Relaxed structures: V2Pt3Pd

In V2Pt3Pd, a fraction x of the Pt atoms was replaced by Ni. Every composition used one cell of 6 atoms with 3 of these sites, and the atoms and the lattice relaxed.

V2Pt3Pd (Pmm2), relaxed in PBEsol (our DFT code):
{"group": "Pmm2", "cell": {"a": 2.704, "b": 3.778, "c": 8.272}, "sites": [["Pd", "1a", 0, 0, 0.6639], ["Pt", "1a", 0, 0, 0.3433], ["Pt", "1d", 0.5, 0.5, 0.1614], ["Pt", "1d", 0.5, 0.5, 0.8371], ["V", "1a", 0, 0, 0.9997], ["V", "1d", 0.5, 0.5, 0.4994]]}

V2Pt3Pd (Pmm2), relaxed in OFR2 (VASP):
{"group": "Pmm2", "cell": {"a": 2.708, "b": 3.78, "c": 8.298}, "sites": [["Pd", "1a", 0, 0, 0.6639], ["Pt", "1a", 0, 0, 0.3437], ["Pt", "1d", 0.5, 0.5, 0.1611], ["Pt", "1d", 0.5, 0.5, 0.8368], ["V", "1a", 0, 0, 0.9996], ["V", "1d", 0.5, 0.5, 0.4996]]}

V2Pt3Pd (Pmm2), relaxed in HSE12 (our DFT code):
{"group": "Pmm2", "cell": {"a": 2.686, "b": 3.769, "c": 8.356}, "sites": [["Pd", "1a", 0, 0, 0.6634], ["Pt", "1a", 0, 0, 0.3446], ["Pt", "1d", 0.5, 0.5, 0.1605], ["Pt", "1d", 0.5, 0.5, 0.838], ["V", "1a", 0, 0, 0.999], ["V", "1d", 0.5, 0.5, 0.4994]]}

V2Pt3Pd (Pmm2), relaxed in HSE06 (our DFT code):
{"group": "Pmm2", "cell": {"a": 2.693, "b": 3.779, "c": 8.346}, "sites": [["Pd", "1a", 0, 0, 0.6636], ["Pt", "1a", 0, 0, 0.3443], ["Pt", "1d", 0.5, 0.5, 0.1607], ["Pt", "1d", 0.5, 0.5, 0.8378], ["V", "1a", 0, 0, 0.9992], ["V", "1d", 0.5, 0.5, 0.4993]]}

V2Pt3Pd (Pmm2), relaxed in vdW-DF-cx (SIESTA):
{"group": "Pmm2", "cell": {"a": 2.716, "b": 3.776, "c": 8.304}, "sites": [["Pd", "1a", 0, 0, 0.6639], ["Pt", "1a", 0, 0, 0.3437], ["Pt", "1d", 0.5, 0.5, 0.161], ["Pt", "1d", 0.5, 0.5, 0.8368], ["V", "1a", 0, 0, 0.9995], ["V", "1d", 0.5, 0.5, 0.5]]}

V2NiPt2Pd (Pmm2), relaxed in PBEsol (our DFT code):
{"group": "Pmm2", "cell": {"a": 2.68, "b": 3.68, "c": 8.125}, "sites": [["Ni", "1a", 0, 0, 0.3375], ["Pd", "1a", 0, 0, 0.6507], ["Pt", "1d", 0.5, 0.5, 0.178], ["Pt", "1d", 0.5, 0.5, 0.8414], ["V", "1a", 0, 0, 0.0073], ["V", "1d", 0.5, 0.5, 0.4898]]}

V2NiPt2Pd (Pmm2), relaxed in OFR2 (VASP):
{"group": "Pmm2", "cell": {"a": 2.684, "b": 3.679, "c": 8.15}, "sites": [["Ni", "1a", 0, 0, 0.3376], ["Pd", "1a", 0, 0, 0.6502], ["Pt", "1d", 0.5, 0.5, 0.1783], ["Pt", "1d", 0.5, 0.5, 0.8415], ["V", "1a", 0, 0, 0.0076], ["V", "1d", 0.5, 0.5, 0.4895]]}

V2NiPt2Pd (Pmm2), relaxed in HSE12 (our DFT code):
{"group": "Pmm2", "cell": {"a": 2.668, "b": 3.655, "c": 8.219}, "sites": [["Ni", "1a", 0, 0, 0.3379], ["Pd", "1a", 0, 0, 0.6487], ["Pt", "1d", 0.5, 0.5, 0.1787], ["Pt", "1d", 0.5, 0.5, 0.8439], ["V", "1a", 0, 0, 0.0094], ["V", "1d", 0.5, 0.5, 0.4861]]}

V2NiPt2Pd (Pmm2), relaxed in HSE06 (our DFT code):
{"group": "Pmm2", "cell": {"a": 2.674, "b": 3.67, "c": 8.206}, "sites": [["Ni", "1a", 0, 0, 0.3377], ["Pd", "1a", 0, 0, 0.6492], ["Pt", "1d", 0.5, 0.5, 0.1786], ["Pt", "1d", 0.5, 0.5, 0.8434], ["V", "1a", 0, 0, 0.0089], ["V", "1d", 0.5, 0.5, 0.4869]]}

V2NiPt2Pd (Pmm2), relaxed in vdW-DF-cx (SIESTA):
{"group": "Pmm2", "cell": {"a": 2.69, "b": 3.675, "c": 8.164}, "sites": [["Ni", "1a", 0, 0, 0.3383], ["Pd", "1a", 0, 0, 0.6506], ["Pt", "1d", 0.5, 0.5, 0.178], ["Pt", "1d", 0.5, 0.5, 0.8413], ["V", "1a", 0, 0, 0.0071], ["V", "1d", 0.5, 0.5, 0.4896]]}

V2Ni2PtPd (Pmm2), relaxed in PBEsol (our DFT code):
{"group": "Pmm2", "cell": {"a": 2.647, "b": 3.592, "c": 7.935}, "sites": [["Ni", "1a", 0, 0, 0.3418], ["Ni", "1d", 0.5, 0.5, 0.8386], ["Pd", "1a", 0, 0, 0.6681], ["Pt", "1d", 0.5, 0.5, 0.1671], ["V", "1a", 0, 0, 0.9945], ["V", "1d", 0.5, 0.5, 0.4948]]}

V2Ni2PtPd (Pmm2), relaxed in HSE06 (our DFT code):
{"group": "Pmm2", "cell": {"a": 2.639, "b": 3.591, "c": 7.99}, "sites": [["Ni", "1a", 0, 0, 0.3423], ["Ni", "1d", 0.5, 0.5, 0.8396], ["Pd", "1a", 0, 0, 0.668], ["Pt", "1d", 0.5, 0.5, 0.1671], ["V", "1a", 0, 0, 0.9947], ["V", "1d", 0.5, 0.5, 0.4932]]}

V2Ni3Pd (Pmm2), relaxed in PBEsol (our DFT code):
{"group": "Pmm2", "cell": {"a": 2.588, "b": 3.517, "c": 7.758}, "sites": [["Ni", "1a", 0, 0, 0.3255], ["Ni", "1d", 0.5, 0.5, 0.1704], ["Ni", "1d", 0.5, 0.5, 0.8511], ["Pd", "1a", 0, 0, 0.666], ["V", "1a", 0, 0, 0.008], ["V", "1d", 0.5, 0.5, 0.4838]]}

V2Ni3Pd (Pmm2), relaxed in OFR2 (VASP):
{"group": "Pmm2", "cell": {"a": 2.593, "b": 3.511, "c": 7.777}, "sites": [["Ni", "1a", 0, 0, 0.3252], ["Ni", "1d", 0.5, 0.5, 0.1705], ["Ni", "1d", 0.5, 0.5, 0.8513], ["Pd", "1a", 0, 0, 0.6661], ["V", "1a", 0, 0, 0.0082], ["V", "1d", 0.5, 0.5, 0.4835]]}

V2Ni3Pd (Pmm2), relaxed in HSE06 (our DFT code):
{"group": "Pmm2", "cell": {"a": 2.642, "b": 3.429, "c": 7.836}, "sites": [["Ni", "1a", 0, 0, 0.325], ["Ni", "1d", 0.5, 0.5, 0.1701], ["Ni", "1d", 0.5, 0.5, 0.8554], ["Pd", "1a", 0, 0, 0.6648], ["V", "1a", 0, 0, 0.0095], ["V", "1d", 0.5, 0.5, 0.4799]]}
